Relaxed structures: SnSi7

In SnSi7, every Sn atom was replaced by C, Ge or Pb. Each began in the structure of SnSi7, and the atoms and the lattice relaxed within its symmetry.

GeSi7 (Cm), relaxed in PBEsol (GPAW):
{"group": "Cm", "cell": {"a": 14.367, "b": 3.85, "c": 6.666, "beta": 117.64}, "sites": [["Ge", "2a", 0.2182, 0.5, 0.3855], ["Si", "2a", 0.029, 0.5, 0.1961], ["Si", "2a", 0.0318, 0, 0.6979], ["Si", "2a", 0.2186, 0, 0.8848], ["Si", "2a", 0.2817, 0.5, 0.1112], ["Si", "2a", 0.2836, 0, 0.6207], ["Si", "2a", 0.4678, 0.5, 0.3013], ["Si", "2a", 0.4694, 0, 0.8025]]}

PbSi7 (Cm), relaxed in PBEsol (GPAW):
{"group": "Cm", "cell": {"a": 14.714, "b": 3.932, "c": 6.849, "beta": 117.39}, "sites": [["Pb", "2a", 0.216, 0.5, 0.3865], ["Si", "2a", 0.0176, 0.5, 0.1862], ["Si", "2a", 0.0333, 0, 0.6951], ["Si", "2a", 0.2192, 0, 0.8825], ["Si", "2a", 0.2815, 0.5, 0.0952], ["Si", "2a", 0.2949, 0, 0.6505], ["Si", "2a", 0.4629, 0.5, 0.2967], ["Si", "2a", 0.4747, 0, 0.8074]]}
